Crystal record: Na7Ni5AgO10 (Cm)

The starting structure is that of Na8Cu5O10 (Cm), with Cu replaced by Ni, and the Na on one of its sites replaced by Ag.

Method
VASP relaxed the atoms and the lattice in PBE+U, with PBE PAW potentials (O, Na_pv, Ni_pv, Ag), a 520 eV cutoff, Gaussian smearing of 0.05 eV, U = 6.2 eV on Ni d and 4×4×4 k-points along the computed cell's own vectors. r2SCAN was run once at that geometry, with no U, from the same starting spins. The spins are collinear and spin–orbit coupling is left out, so no moment has an orbital part. An atom's moment is the part within a sphere round it, so the atoms' moments needn't add up to the cell's. In a test, such moments on V to Ni lay typically 0.2 to 0.4 μB from measured ordered moments. In a test, a search of spin orders like the one below ended with antiparallel spins for three in four known antiferromagnets, and with parallel ones for seven in eight ferromagnets.

Computing times, on virtual CPUs of a shared Intel Xeon server
Method | k-points | Work | Runs | Total CPU time
PBE+U (VASP) | 4×4×4 | 1 cell of 23 atoms, relaxed | 19 | 73 h
r2SCAN (VASP) | 4×4×4 | 1 cell of 23 atoms, fixed geometry | 1 | 3.4 h
A total includes any relaxation, mostly from another method's geometry, and further runs for band edges, spin states, other properties or references, whose cells and meshes can differ.

A machine-learned potential finds that the relaxed structure, once disturbed, distorts and gains about 8 meV per atom or more. The PBE+U formation energy is against the pure elements, each relaxed by the same method but with no U on Ni. It includes the fitted corrections of Wang et al. (2021) that the Materials Project uses: −0.687 eV for each O and −2.541 eV for each Ni. In a test on known compounds, such values lay typically 0.05 eV per atom from measured enthalpies, and over 0.18 in one case of ten. It doesn't show whether the crystal is stable against other compounds.

Results
Property | Method and value
Net spin moment of the 23-atom cell | PBE+U gives 6.00 μB, r2SCAN gives 3.87 μB
Formation energy | PBE+U gives −1.235 eV/atom
Volume | PBE+U gives 13.57 Å³ per atom

In PBE+U the state given has parallel spins, and a gap at the computed k-points. Its spins started with sizes of 3 μB on Ni. The crystal was first relaxed from a start with parallel spins, and two other patterns of signs were then tried at that geometry. The first state is the one given. The nearest other had antiparallel spins that don't cancel, with a net moment of 4.00 μB for this cell, and lay 4 meV per atom of Ni above it. So small a difference leaves the true order open. The same was done from low starting moments on Ni, which ended 2 meV per atom higher, with up to 1.1 μB on Ni. The relaxation kept the symmetry of the atoms and their starting spins. Any distortions of under 0.02 Å were then averaged out. r2SCAN reached another spin state than PBE+U did.

Structure
The crystal is monoclinic, Cm (No. 8), with a = 8.367 Å, b = 13.996 Å, c = 5.742 Å, β = 111.8°. These and the sites are of the conventional cell, and the computed one has 23 atoms.

Element | Site | Position | Spin moment in PBE+U (μB) | Spin moment in r2SCAN (μB)
O | 4b | 0.1752, 0.2970, 0.5283 | 0.06 | 0.05
O | 2a | 0.6187, 0, 0.5474 | 0.12 | 0.14
O | 4b | 0.2697, 0.0968, 0.9679 | 0.01 | 0.08
O | 4b | 0.2796, 0.2885, 0.0081 | 0.02 | 0.09
O | 2a | 0.7880, 0, 0.0628 | 0.06 | 0.01
O | 4b | 0.1570, 0.1040, 0.4916 | −0.06 | 0.01
Na | 4b | 0.4025, 0.1262, 0.3967 | 0.00 | 0.00
Na | 4b | 0.3569, 0.3834, 0.3743 | 0.00 | 0.00
Na | 2a | 0.5259, 0, 0.1001 | 0.00 | 0.00
Na | 4b | 0.0781, 0.2194, 0.1493 | 0.00 | 0.00
Ni | 4b | 0.2213, 0.1978, 0.7474 | 1.13 | 0.46
Ni | 4b | 0.2245, 0.3999, 0.7920 | 1.73 | 1.03
Ni | 2a | 0.2071, 0, 0.7180 | 0.02 | 0.24
Ag | 2a | 0.0549, 0, 0.0659 | −0.01 | 0.00